Relaxed structures: CoSi

In CoSi, one Co atom in 16 was replaced by Fe, Ru or Ir. All runs used one cell of 32 atoms, in which the atoms and the lattice relaxed.

Fe substituting for Co in CoSi (Pm-3m), 1 in 16, spin-polarized, relaxed in PBE (VASP):
{"group": "Fm-3m", "cell": {"a": 11.138}, "sites": [["Co", "4b", 0, 0, 0.5], ["Co", "8c", 0.25, 0.25, 0.25], ["Co", "24d", 0, 0.25, 0.25], ["Co", "24e", 0, 0, 0.2517], ["Fe", "4a", 0, 0, 0], ["Si", "32f", 0.1246, 0.1246, 0.1246], ["Si", "32f", 0.1254, 0.1254, 0.3746]]}

Ir substituting for Co in CoSi (Pm-3m), 1 in 16, spin-polarized, relaxed in PBE (VASP):
{"group": "Fm-3m", "cell": {"a": 11.203}, "sites": [["Co", "4b", 0, 0, 0.5], ["Co", "8c", 0.25, 0.25, 0.25], ["Co", "24d", 0, 0.25, 0.25], ["Co", "24e", 0, 0, 0.2513], ["Ir", "4a", 0, 0, 0], ["Si", "32f", 0.1247, 0.1247, 0.3753], ["Si", "32f", 0.1292, 0.1292, 0.1292]]}
